Relaxed structures: TiMnRh2

In TiMnRh2, one Mn atom in 8 was replaced by Ni or Cu. All runs used one cell of 32 atoms, in which the atoms and the lattice relaxed.

Ni substituting for Mn in TiMnRh2 (P4/mmm), 1 in 8, spin-polarized, relaxed in PBEsol:
{"group": "I4/mmm", "cell": {"a": 8.693, "c": 11.785}, "sites": [["Mn", "2b", 0, 0, 0.5], ["Mn", "4c", 0, 0.5, 0], ["Mn", "8h", 0.2476, 0.2476, 0], ["Ni", "2a", 0, 0, 0], ["Rh", "16n", 0, 0.2477, 0.3732], ["Rh", "16n", 0, 0.2531, 0.1263], ["Ti", "4d", 0, 0.5, 0.25], ["Ti", "4e", 0, 0, 0.2395], ["Ti", "8f", 0.25, 0.25, 0.25]]}

Ni substituting for Mn in TiMnRh2 (P4/mmm), 1 in 8, spin-polarized, relaxed in r2SCAN (second run):
{"group": "I4/mmm", "cell": {"a": 8.736, "c": 12.039}, "sites": [["Mn", "2b", 0, 0, 0.5], ["Mn", "4c", 0, 0.5, 0], ["Mn", "8h", 0.2479, 0.2479, 0], ["Ni", "2a", 0, 0, 0], ["Rh", "16n", 0, 0.2491, 0.3712], ["Rh", "16n", 0, 0.2496, 0.1291], ["Ti", "4d", 0, 0.5, 0.25], ["Ti", "4e", 0, 0, 0.2447], ["Ti", "8f", 0.25, 0.25, 0.25]]}

Cu substituting for Mn in TiMnRh2 (P4/mmm), 1 in 8, spin-polarized, relaxed in r2SCAN:
{"group": "I4/mmm", "cell": {"a": 8.734, "c": 12.046}, "sites": [["Cu", "2a", 0, 0, 0], ["Mn", "2b", 0, 0, 0.5], ["Mn", "4c", 0, 0.5, 0], ["Mn", "8h", 0.2481, 0.2481, 0], ["Rh", "16n", 0, 0.2487, 0.3712], ["Rh", "16n", 0, 0.2512, 0.129], ["Ti", "4d", 0, 0.5, 0.25], ["Ti", "4e", 0, 0, 0.2438], ["Ti", "8f", 0.25, 0.25, 0.25]]}

Cu substituting for Mn in TiMnRh2 (P4/mmm), 1 in 8, spin-polarized, relaxed in PBEsol:
{"group": "I4/mmm", "cell": {"a": 8.687, "c": 11.831}, "sites": [["Cu", "2a", 0, 0, 0], ["Mn", "2b", 0, 0, 0.5], ["Mn", "4c", 0, 0.5, 0], ["Mn", "8h", 0.2479, 0.2479, 0], ["Rh", "16n", 0, 0.2484, 0.3734], ["Rh", "16n", 0, 0.2519, 0.1273], ["Ti", "4d", 0, 0.5, 0.25], ["Ti", "4e", 0, 0, 0.2438], ["Ti", "8f", 0.25, 0.25, 0.25]]}
